Relaxed structures: VN2S6

Biaxial strain was applied to VN2S6 in the (0001) plane. Positive strain is tensile. Indices refer to the conventional cell of the ordered crystal (R3). The atoms and the rest of the lattice relaxed, so that the only stress is the imposed one.

VN2S6 (R3), relaxed in r2SCAN+D3(BJ) (our DFT code):
{"group": "R3", "cell": {"a": 5.519, "c": 17.615}, "sites": [["N", "3a", 0, 0, 0.261], ["N", "3a", 0, 0, 0.406], ["S", "9b", 0.0484, 0.3442, 0.0838], ["S", "9b", 0.0508, 0.7078, 0.9159], ["V", "3a", 0, 0, 0.0006]]}

VN2S6 (R3), relaxed in rVV10 (our DFT code):
{"group": "R3", "cell": {"a": 5.584, "c": 17.89}, "sites": [["N", "3a", 0, 0, 0.2609], ["N", "3a", 0, 0, 0.4063], ["S", "9b", 0.0463, 0.3442, 0.0842], ["S", "9b", 0.0498, 0.7075, 0.9153], ["V", "3a", 0, 0, 0.0008]]}

VN2S6 (R3), relaxed in HSE06+D3(BJ) (our DFT code):
{"group": "R3", "cell": {"a": 5.455, "c": 17.116}, "sites": [["N", "3a", 0, 0, 0.5938], ["N", "3a", 0, 0, 0.7393], ["S", "9b", 0.0097, 0.6273, 0.4184], ["S", "9b", 0.0111, 0.3798, 0.2486], ["V", "3a", 0, 0, 0.9992]]}

VN2S6 (R3), relaxed in LDA (CP2K) (doubtful: this method may have relaxed the cell to another structure than the given one):
{"group": "R3", "cell": {"a": 5.399, "c": 16.285}, "sites": [["N", "3a", 0, 0, 0.5897], ["N", "3a", 0, 0, 0.7439], ["S", "9b", 0.02, 0.6686, 0.4153], ["S", "9b", 0.0232, 0.3481, 0.2517], ["V", "3a", 0, 0, 0.9989]]}

VN2S6 (R3), +0.75% biaxial strain in the (0001) plane, relaxed in r2SCAN+D3(BJ) (our DFT code):
{"group": "R3", "cell": {"a": 5.56, "c": 17.585}, "sites": [["N", "3a", 0, 0, 0.5942], ["N", "3a", 0, 0, 0.7388], ["S", "9b", 0.0103, 0.6227, 0.4174], ["S", "9b", 0.0114, 0.3854, 0.2496], ["V", "3a", 0, 0, 0.9995]]}

VN2S6 (R3), +0.75% biaxial strain in the (0001) plane, relaxed in rVV10 (our DFT code):
{"group": "R3", "cell": {"a": 5.625, "c": 17.849}, "sites": [["N", "3a", 0, 0, 0.5939], ["N", "3a", 0, 0, 0.7389], ["S", "9b", 0.0095, 0.6226, 0.4181], ["S", "9b", 0.0112, 0.3836, 0.249], ["V", "3a", 0, 0, 0.9993]]}

VN2S6 (R3), +0.75% biaxial strain in the (0001) plane, relaxed in HSE06+D3(BJ) (our DFT code):
{"group": "R3", "cell": {"a": 5.495, "c": 17.093}, "sites": [["N", "3a", 0, 0, 0.5941], ["N", "3a", 0, 0, 0.739], ["S", "9b", 0.0102, 0.6244, 0.4183], ["S", "9b", 0.0114, 0.3832, 0.2487], ["V", "3a", 0, 0, 0.9992]]}

VN2S6 (R3), +1.5% biaxial strain in the (0001) plane, relaxed in r2SCAN+D3(BJ) (our DFT code):
{"group": "R3", "cell": {"a": 5.602, "c": 17.561}, "sites": [["N", "3a", 0, 0, 0.2615], ["N", "3a", 0, 0, 0.4056], ["S", "9b", 0.0556, 0.3452, 0.0837], ["S", "9b", 0.0576, 0.7134, 0.916], ["V", "3a", 0, 0, 0.0005]]}

VN2S6 (R3), +1.5% biaxial strain in the (0001) plane, relaxed in rVV10 (our DFT code):
{"group": "R3", "cell": {"a": 5.667, "c": 17.827}, "sites": [["N", "3a", 0, 0, 0.5942], ["N", "3a", 0, 0, 0.7386], ["S", "9b", 0.0101, 0.6199, 0.418], ["S", "9b", 0.0115, 0.3874, 0.2491], ["V", "3a", 0, 0, 0.9994]]}

VN2S6 (R3), +1.5% biaxial strain in the (0001) plane, relaxed in HSE06+D3(BJ) (our DFT code):
{"group": "R3", "cell": {"a": 5.536, "c": 17.085}, "sites": [["N", "3a", 0, 0, 0.2613], ["N", "3a", 0, 0, 0.4056], ["S", "9b", 0.0536, 0.3452, 0.0845], ["S", "9b", 0.0558, 0.7115, 0.9152], ["V", "3a", 0, 0, 0.0007]]}

VN2S6 (R3), +2.25% biaxial strain in the (0001) plane, relaxed in r2SCAN+D3(BJ) (our DFT code) (doubtful: two programs disagree under rVV10):
{"group": "R3", "cell": {"a": 5.643, "c": 17.542}, "sites": [["N", "3a", 0, 0, 0.5947], ["N", "3a", 0, 0, 0.7383], ["S", "9b", 0.0115, 0.6172, 0.4173], ["S", "9b", 0.0124, 0.3924, 0.2497], ["V", "3a", 0, 0, 0.9995]]}

VN2S6 (R3), +2.25% biaxial strain in the (0001) plane, relaxed in rVV10 (our DFT code) (doubtful: two programs disagree under rVV10):
{"group": "R3", "cell": {"a": 5.709, "c": 17.796}, "sites": [["N", "3a", 0, 0, 0.5944], ["N", "3a", 0, 0, 0.7384], ["S", "9b", 0.0106, 0.6166, 0.418], ["S", "9b", 0.0119, 0.3912, 0.249], ["V", "3a", 0, 0, 0.9994]]}

VN2S6 (R3), +2.25% biaxial strain in the (0001) plane, relaxed in HSE06+D3(BJ) (our DFT code):
{"group": "R3", "cell": {"a": 5.577, "c": 17.074}, "sites": [["N", "3a", 0, 0, 0.5947], ["N", "3a", 0, 0, 0.7384], ["S", "9b", 0.0114, 0.6191, 0.418], ["S", "9b", 0.0125, 0.3903, 0.249], ["V", "3a", 0, 0, 0.9994]]}

VN2S6 (R3), +2.25% biaxial strain in the (0001) plane, relaxed in LDA (CP2K) (doubtful: the cells may differ in a second way, such as a distortion that only some of them made, so their differences needn't come from the stated change):
{"group": "R3", "cell": {"a": 5.522, "c": 16.67}, "sites": [["N", "3a", 0, 0, 0.5921], ["N", "3a", 0, 0, 0.7407], ["S", "9b", 0.0086, 0.6254, 0.42], ["S", "9b", 0.0116, 0.3785, 0.2471], ["V", "3a", 0, 0, 0.9991]]}

VN2S6 (R3), +2.25% biaxial strain in the (0001) plane, other dimensions held, relaxed in r2SCAN+D3(BJ) (our DFT code):
{"group": "R3", "cell": {"a": 5.643, "c": 17.611}, "sites": [["N", "3a", 0, 0, 0.5949], ["N", "3a", 0, 0, 0.738], ["S", "9b", 0.0113, 0.6167, 0.4171], ["S", "9b", 0.0121, 0.3929, 0.2499], ["V", "3a", 0, 0, 0.9996]]}

VN2S6 (R3), +2.25% biaxial strain in the (0001) plane, other dimensions held, relaxed in rVV10 (our DFT code):
{"group": "R3", "cell": {"a": 5.709, "c": 17.881}, "sites": [["N", "3a", 0, 0, 0.5946], ["N", "3a", 0, 0, 0.7382], ["S", "9b", 0.0104, 0.616, 0.4178], ["S", "9b", 0.0116, 0.3917, 0.2492], ["V", "3a", 0, 0, 0.9994]]}

VN2S6 (R3), +2.25% biaxial strain in the (0001) plane, other dimensions held, relaxed in HSE06+D3(BJ) (our DFT code):
{"group": "R3", "cell": {"a": 5.577, "c": 17.118}, "sites": [["N", "3a", 0, 0, 0.5949], ["N", "3a", 0, 0, 0.7382], ["S", "9b", 0.0114, 0.6187, 0.4179], ["S", "9b", 0.0122, 0.3907, 0.2491], ["V", "3a", 0, 0, 0.9994]]}
